Relaxed structures: C10H4Br4N2

Hydrostatic pressure was applied to C10H4Br4N2. The atoms and the lattice relaxed at each pressure.

C10H4Br4N2 (Cc), relaxed in r2SCAN+D3(BJ):
{"group": "Cc", "cell": {"a": 8.075, "b": 20.406, "c": 8.269, "beta": 116.96}, "sites": [["Br", "4a", 0.034, 0.2989, 0.299], ["Br", "4a", 0.0598, 0.2087, 0.9298], ["Br", "4a", 0.182, 0.4765, 0.1965], ["Br", "4a", 0.3204, 0.087, 0.2924], ["C", "4a", 0.0874, 0.0934, 0.589], ["C", "4a", 0.1214, 0.3125, 0.5527], ["C", "4a", 0.1282, 0.2755, 0.8114], ["C", "4a", 0.1624, 0.0185, 0.1481], ["C", "4a", 0.209, 0.0462, 0.6998], ["C", "4a", 0.2371, 0.365, 0.6371], ["C", "4a", 0.2409, 0.3262, 0.9135], ["C", "4a", 0.2978, 0.372, 0.8236], ["C", "4a", 0.3994, 0.4912, 0.8979], ["C", "4a", 0.4272, 0.424, 0.9325], ["H", "4a", 0.1159, 0.1449, 0.6218], ["H", "4a", 0.2818, 0.3979, 0.5622], ["H", "4a", 0.2854, 0.3296, 0.0576], ["H", "4a", 0.3336, 0.0591, 0.8205], ["N", "4a", 0.0124, 0.037, 0.0026], ["N", "4a", 0.0679, 0.2683, 0.6355]]}

C10H4Br4N2 (Cc), relaxed in rVV10:
{"group": "Cc", "cell": {"a": 8.04, "b": 20.269, "c": 8.213, "beta": 117.07}, "sites": [["Br", "4a", 0.0327, 0.297, 0.2892], ["Br", "4a", 0.0556, 0.2056, 0.9295], ["Br", "4a", 0.1753, 0.4749, 0.1936], ["Br", "4a", 0.3252, 0.0905, 0.3001], ["C", "4a", 0.0913, 0.093, 0.5911], ["C", "4a", 0.1193, 0.3117, 0.5476], ["C", "4a", 0.1243, 0.2744, 0.8096], ["C", "4a", 0.1649, 0.0205, 0.1524], ["C", "4a", 0.2136, 0.045, 0.7036], ["C", "4a", 0.2365, 0.3648, 0.6341], ["C", "4a", 0.238, 0.3258, 0.9133], ["C", "4a", 0.2969, 0.3719, 0.8229], ["C", "4a", 0.398, 0.4925, 0.8991], ["C", "4a", 0.4278, 0.4245, 0.9335], ["H", "4a", 0.122, 0.1452, 0.6235], ["H", "4a", 0.282, 0.3294, 0.0593], ["H", "4a", 0.2834, 0.3979, 0.5592], ["H", "4a", 0.3408, 0.058, 0.8252], ["N", "4a", 0.0119, 0.0392, 0.0054], ["N", "4a", 0.0645, 0.267, 0.6313]]}

C10H4Br4N2 (Cc), relaxed in r2SCAN+D3(BJ)-ATM:
{"group": "Cc", "cell": {"a": 8.116, "b": 20.472, "c": 8.31, "beta": 117.1}, "sites": [["Br", "4a", 0.0351, 0.2991, 0.3012], ["Br", "4a", 0.0608, 0.2093, 0.9294], ["Br", "4a", 0.1829, 0.477, 0.1968], ["Br", "4a", 0.319, 0.0862, 0.2913], ["C", "4a", 0.0865, 0.0935, 0.5885], ["C", "4a", 0.1223, 0.3125, 0.5539], ["C", "4a", 0.1292, 0.2758, 0.8116], ["C", "4a", 0.1614, 0.0181, 0.1472], ["C", "4a", 0.2077, 0.0465, 0.6989], ["C", "4a", 0.2375, 0.365, 0.6381], ["C", "4a", 0.2416, 0.3263, 0.9133], ["C", "4a", 0.298, 0.372, 0.8238], ["C", "4a", 0.3993, 0.4908, 0.8978], ["C", "4a", 0.4269, 0.4239, 0.9323], ["H", "4a", 0.1149, 0.1449, 0.6213], ["H", "4a", 0.2818, 0.3978, 0.5635], ["H", "4a", 0.2861, 0.3297, 0.057], ["H", "4a", 0.332, 0.0593, 0.8193], ["N", "4a", 0.0119, 0.0365, 0.002], ["N", "4a", 0.0691, 0.2685, 0.6364]]}

C10H4Br4N2 (Cc), at 2 GPa, relaxed in r2SCAN+D3(BJ):
{"group": "Cc", "cell": {"a": 7.627, "b": 19.765, "c": 7.859, "beta": 115.05}, "sites": [["Br", "4a", 0.0215, 0.2985, 0.2778], ["Br", "4a", 0.0523, 0.2, 0.9317], ["Br", "4a", 0.178, 0.4732, 0.1954], ["Br", "4a", 0.335, 0.0912, 0.3036], ["C", "4a", 0.0945, 0.0943, 0.5936], ["C", "4a", 0.1103, 0.3121, 0.5401], ["C", "4a", 0.118, 0.2718, 0.8102], ["C", "4a", 0.1725, 0.0208, 0.1568], ["C", "4a", 0.2196, 0.046, 0.7091], ["C", "4a", 0.2323, 0.3655, 0.6273], ["C", "4a", 0.2353, 0.3236, 0.9159], ["C", "4a", 0.2959, 0.3712, 0.8214], ["C", "4a", 0.4021, 0.4934, 0.8993], ["C", "4a", 0.4306, 0.4241, 0.9333], ["H", "4a", 0.1236, 0.1476, 0.6247], ["H", "4a", 0.2806, 0.3266, 0.0657], ["H", "4a", 0.281, 0.3997, 0.5494], ["H", "4a", 0.347, 0.0596, 0.8334], ["N", "4a", 0.0187, 0.0403, 0.0075], ["N", "4a", 0.0548, 0.2659, 0.6271]]}

C10H4Br4N2 (Cc), at 2 GPa, relaxed in rVV10:
{"group": "Cc", "cell": {"a": 7.635, "b": 19.764, "c": 7.865, "beta": 115.16}, "sites": [["Br", "4a", 0.0213, 0.2965, 0.2718], ["Br", "4a", 0.05, 0.1978, 0.9311], ["Br", "4a", 0.1734, 0.4726, 0.1936], ["Br", "4a", 0.3371, 0.0934, 0.3084], ["C", "4a", 0.0975, 0.0943, 0.5948], ["C", "4a", 0.1092, 0.3117, 0.5374], ["C", "4a", 0.1153, 0.2712, 0.809], ["C", "4a", 0.1737, 0.0218, 0.1594], ["C", "4a", 0.2223, 0.0454, 0.7113], ["C", "4a", 0.2319, 0.3654, 0.6258], ["C", "4a", 0.2336, 0.3233, 0.9154], ["C", "4a", 0.2955, 0.3711, 0.821], ["C", "4a", 0.4015, 0.4938, 0.9002], ["C", "4a", 0.4313, 0.4242, 0.9343], ["H", "4a", 0.1281, 0.1478, 0.6255], ["H", "4a", 0.2784, 0.3264, 0.066], ["H", "4a", 0.2817, 0.3998, 0.548], ["H", "4a", 0.3509, 0.0591, 0.8363], ["N", "4a", 0.0184, 0.0413, 0.0091], ["N", "4a", 0.0529, 0.2653, 0.625]]}

C10H4Br4N2 (Cc), at 2 GPa, relaxed in r2SCAN+D3(BJ)-ATM:
{"group": "Cc", "cell": {"a": 7.641, "b": 19.801, "c": 7.874, "beta": 115.05}, "sites": [["Br", "4a", 0.0215, 0.2984, 0.2787], ["Br", "4a", 0.0526, 0.2004, 0.9318], ["Br", "4a", 0.1786, 0.4735, 0.1956], ["Br", "4a", 0.3345, 0.0907, 0.303], ["C", "4a", 0.0942, 0.0944, 0.5934], ["C", "4a", 0.1109, 0.3122, 0.5408], ["C", "4a", 0.1184, 0.272, 0.8105], ["C", "4a", 0.1722, 0.0206, 0.1562], ["C", "4a", 0.219, 0.0461, 0.7085], ["C", "4a", 0.2325, 0.3656, 0.6277], ["C", "4a", 0.2356, 0.3237, 0.9158], ["C", "4a", 0.2959, 0.3713, 0.8214], ["C", "4a", 0.4025, 0.4932, 0.8993], ["C", "4a", 0.4307, 0.424, 0.9333], ["H", "4a", 0.1228, 0.1476, 0.6245], ["H", "4a", 0.2808, 0.3998, 0.5497], ["H", "4a", 0.2809, 0.3267, 0.0653], ["H", "4a", 0.346, 0.0598, 0.8327], ["N", "4a", 0.0189, 0.0401, 0.0072], ["N", "4a", 0.0555, 0.2661, 0.6279]]}

C10H4Br4N2 (Cc), at 2 GPa, relaxed in HSE06+D3(BJ):
{"group": "Cc", "cell": {"a": 7.654, "b": 19.713, "c": 7.843, "beta": 115.36}, "sites": [["Br", "4a", 0.0229, 0.2981, 0.278], ["Br", "4a", 0.0512, 0.2008, 0.9305], ["Br", "4a", 0.1772, 0.4733, 0.1962], ["Br", "4a", 0.3339, 0.0915, 0.3029], ["C", "4a", 0.0951, 0.094, 0.5936], ["C", "4a", 0.111, 0.3119, 0.5393], ["C", "4a", 0.1183, 0.2719, 0.8101], ["C", "4a", 0.1726, 0.0214, 0.1568], ["C", "4a", 0.22, 0.0456, 0.7088], ["C", "4a", 0.2323, 0.3655, 0.6275], ["C", "4a", 0.2353, 0.3239, 0.9159], ["C", "4a", 0.2956, 0.3713, 0.8216], ["C", "4a", 0.4007, 0.4936, 0.8997], ["C", "4a", 0.4304, 0.4244, 0.9338], ["H", "4a", 0.1244, 0.1473, 0.6251], ["H", "4a", 0.2804, 0.3998, 0.5494], ["H", "4a", 0.281, 0.3269, 0.0662], ["H", "4a", 0.3479, 0.0591, 0.8334], ["N", "4a", 0.0178, 0.0406, 0.0078], ["N", "4a", 0.056, 0.2659, 0.6269]]}

C10H4Br4N2 (Cc), at 4 GPa, relaxed in r2SCAN+D3(BJ):
{"group": "Cc", "cell": {"a": 7.392, "b": 19.463, "c": 7.651, "beta": 113.99}, "sites": [["Br", "4a", 0.016, 0.2974, 0.2665], ["Br", "4a", 0.0494, 0.1952, 0.9322], ["Br", "4a", 0.1763, 0.4719, 0.1949], ["Br", "4a", 0.3418, 0.0931, 0.3093], ["C", "4a", 0.0986, 0.0951, 0.5961], ["C", "4a", 0.1043, 0.3121, 0.5334], ["C", "4a", 0.1124, 0.27, 0.8097], ["C", "4a", 0.1778, 0.0216, 0.1618], ["C", "4a", 0.2249, 0.0463, 0.7146], ["C", "4a", 0.2293, 0.366, 0.6219], ["C", "4a", 0.2328, 0.3222, 0.917], ["C", "4a", 0.2951, 0.3707, 0.8199], ["C", "4a", 0.4039, 0.494, 0.8999], ["C", "4a", 0.4328, 0.4239, 0.9337], ["H", "4a", 0.1276, 0.1492, 0.6257], ["H", "4a", 0.2786, 0.3251, 0.0697], ["H", "4a", 0.2791, 0.4011, 0.5418], ["H", "4a", 0.353, 0.0603, 0.8416], ["N", "4a", 0.0222, 0.0415, 0.0102], ["N", "4a", 0.0482, 0.2648, 0.6232]]}

C10H4Br4N2 (Cc), at 4 GPa, relaxed in rVV10:
{"group": "Cc", "cell": {"a": 7.418, "b": 19.473, "c": 7.672, "beta": 114.25}, "sites": [["Br", "4a", 0.017, 0.2958, 0.2618], ["Br", "4a", 0.0482, 0.1933, 0.9316], ["Br", "4a", 0.1716, 0.4714, 0.1922], ["Br", "4a", 0.3429, 0.0953, 0.3136], ["C", "4a", 0.1011, 0.095, 0.5971], ["C", "4a", 0.1031, 0.3116, 0.5311], ["C", "4a", 0.1105, 0.2694, 0.8086], ["C", "4a", 0.1785, 0.0225, 0.1643], ["C", "4a", 0.2272, 0.0456, 0.7167], ["C", "4a", 0.2284, 0.3658, 0.6208], ["C", "4a", 0.2316, 0.3219, 0.9167], ["C", "4a", 0.2948, 0.3706, 0.8197], ["C", "4a", 0.4031, 0.4944, 0.9002], ["C", "4a", 0.4333, 0.424, 0.9343], ["H", "4a", 0.1322, 0.1493, 0.6265], ["H", "4a", 0.2768, 0.325, 0.07], ["H", "4a", 0.279, 0.401, 0.5411], ["H", "4a", 0.3564, 0.0596, 0.8445], ["N", "4a", 0.0216, 0.0425, 0.0114], ["N", "4a", 0.0465, 0.2641, 0.621]]}

C10H4Br4N2 (Cc), at 4 GPa, relaxed in r2SCAN+D3(BJ)-ATM:
{"group": "Cc", "cell": {"a": 7.41, "b": 19.488, "c": 7.667, "beta": 114.02}, "sites": [["Br", "4a", 0.0163, 0.2976, 0.2677], ["Br", "4a", 0.0498, 0.1956, 0.9324], ["Br", "4a", 0.1768, 0.472, 0.1952], ["Br", "4a", 0.3413, 0.0928, 0.3087], ["C", "4a", 0.0981, 0.0951, 0.5956], ["C", "4a", 0.1048, 0.3121, 0.5342], ["C", "4a", 0.113, 0.2702, 0.81], ["C", "4a", 0.1773, 0.0214, 0.1613], ["C", "4a", 0.2243, 0.0464, 0.7139], ["C", "4a", 0.2294, 0.366, 0.6224], ["C", "4a", 0.2331, 0.3223, 0.917], ["C", "4a", 0.2951, 0.3708, 0.82], ["C", "4a", 0.4041, 0.4939, 0.8998], ["C", "4a", 0.4327, 0.4239, 0.9336], ["H", "4a", 0.1269, 0.1491, 0.6254], ["H", "4a", 0.2789, 0.3252, 0.0694], ["H", "4a", 0.279, 0.401, 0.5424], ["H", "4a", 0.3521, 0.0604, 0.8406], ["N", "4a", 0.0221, 0.0414, 0.0099], ["N", "4a", 0.0487, 0.2649, 0.6238]]}

C10H4Br4N2 (Cc), at 4 GPa, relaxed in HSE06+D3(BJ):
{"group": "Cc", "cell": {"a": 7.408, "b": 19.406, "c": 7.626, "beta": 114.3}, "sites": [["Br", "4a", 0.0166, 0.2972, 0.2663], ["Br", "4a", 0.0482, 0.1958, 0.9312], ["Br", "4a", 0.1748, 0.4721, 0.1956], ["Br", "4a", 0.3409, 0.0935, 0.309], ["C", "4a", 0.0993, 0.0948, 0.5961], ["C", "4a", 0.1047, 0.3117, 0.5322], ["C", "4a", 0.113, 0.2698, 0.8097], ["C", "4a", 0.1778, 0.0222, 0.1622], ["C", "4a", 0.2257, 0.0458, 0.7146], ["C", "4a", 0.229, 0.3658, 0.6217], ["C", "4a", 0.2328, 0.3223, 0.9172], ["C", "4a", 0.2946, 0.3708, 0.8199], ["C", "4a", 0.4026, 0.4943, 0.8999], ["C", "4a", 0.4326, 0.4241, 0.9341], ["H", "4a", 0.1289, 0.149, 0.6264], ["H", "4a", 0.2786, 0.401, 0.5416], ["H", "4a", 0.2789, 0.3252, 0.0706], ["H", "4a", 0.3547, 0.0597, 0.8418], ["N", "4a", 0.0211, 0.0418, 0.0104], ["N", "4a", 0.0491, 0.2646, 0.6226]]}

C10H4Br4N2 (Cc), at 6 GPa, relaxed in r2SCAN+D3(BJ):
{"group": "Cc", "cell": {"a": 7.23, "b": 19.242, "c": 7.511, "beta": 113.38}, "sites": [["Br", "4a", 0.0125, 0.2964, 0.2587], ["Br", "4a", 0.0472, 0.192, 0.9322], ["Br", "4a", 0.1744, 0.471, 0.1938], ["Br", "4a", 0.3455, 0.0948, 0.3134], ["C", "4a", 0.0996, 0.3119, 0.5285], ["C", "4a", 0.1018, 0.0956, 0.5979], ["C", "4a", 0.1089, 0.2686, 0.8095], ["C", "4a", 0.1814, 0.0222, 0.166], ["C", "4a", 0.2265, 0.3664, 0.6177], ["C", "4a", 0.229, 0.0464, 0.7191], ["C", "4a", 0.2317, 0.3211, 0.9179], ["C", "4a", 0.2947, 0.3703, 0.8185], ["C", "4a", 0.4048, 0.4945, 0.9001], ["C", "4a", 0.4345, 0.4237, 0.9337], ["H", "4a", 0.1311, 0.1503, 0.6264], ["H", "4a", 0.2767, 0.402, 0.5362], ["H", "4a", 0.2778, 0.3242, 0.0726], ["H", "4a", 0.3577, 0.0606, 0.8484], ["N", "4a", 0.0245, 0.0423, 0.0123], ["N", "4a", 0.0435, 0.2639, 0.6203]]}

C10H4Br4N2 (Cc), at 6 GPa, relaxed in r2SCAN+D3(BJ)-ATM:
{"group": "Cc", "cell": {"a": 7.242, "b": 19.257, "c": 7.519, "beta": 113.39}, "sites": [["Br", "4a", 0.0131, 0.2965, 0.2597], ["Br", "4a", 0.0476, 0.1922, 0.9324], ["Br", "4a", 0.1747, 0.4711, 0.194], ["Br", "4a", 0.3452, 0.0945, 0.313], ["C", "4a", 0.1, 0.3119, 0.529], ["C", "4a", 0.1013, 0.0957, 0.5976], ["C", "4a", 0.1093, 0.2687, 0.8096], ["C", "4a", 0.1811, 0.022, 0.1655], ["C", "4a", 0.2267, 0.3663, 0.618], ["C", "4a", 0.2285, 0.0465, 0.7186], ["C", "4a", 0.2318, 0.3212, 0.9179], ["C", "4a", 0.2948, 0.3703, 0.8186], ["C", "4a", 0.4049, 0.4944, 0.9], ["C", "4a", 0.4344, 0.4237, 0.9336], ["H", "4a", 0.1304, 0.1503, 0.6262], ["H", "4a", 0.2768, 0.4019, 0.5366], ["H", "4a", 0.278, 0.3242, 0.0725], ["H", "4a", 0.357, 0.0607, 0.8477], ["N", "4a", 0.0244, 0.0422, 0.0121], ["N", "4a", 0.0439, 0.2639, 0.6206]]}

C10H4Br4N2 (Cc), at 6 GPa, relaxed in HSE06+D3(BJ):
{"group": "Cc", "cell": {"a": 7.24, "b": 19.185, "c": 7.479, "beta": 113.63}, "sites": [["Br", "4a", 0.0134, 0.2961, 0.2585], ["Br", "4a", 0.0466, 0.1924, 0.9314], ["Br", "4a", 0.173, 0.4712, 0.1941], ["Br", "4a", 0.345, 0.0952, 0.3128], ["C", "4a", 0.1002, 0.3116, 0.5273], ["C", "4a", 0.1024, 0.0953, 0.5982], ["C", "4a", 0.1093, 0.2684, 0.8096], ["C", "4a", 0.1812, 0.0228, 0.1661], ["C", "4a", 0.2263, 0.3662, 0.6175], ["C", "4a", 0.2296, 0.0459, 0.7192], ["C", "4a", 0.2316, 0.3212, 0.9182], ["C", "4a", 0.2942, 0.3704, 0.8188], ["C", "4a", 0.4035, 0.4948, 0.8998], ["C", "4a", 0.4344, 0.424, 0.9343], ["H", "4a", 0.1322, 0.1501, 0.6271], ["H", "4a", 0.2762, 0.4021, 0.5359], ["H", "4a", 0.278, 0.3243, 0.0738], ["H", "4a", 0.3591, 0.0601, 0.8487], ["N", "4a", 0.0231, 0.0427, 0.0123], ["N", "4a", 0.0447, 0.2636, 0.6198]]}
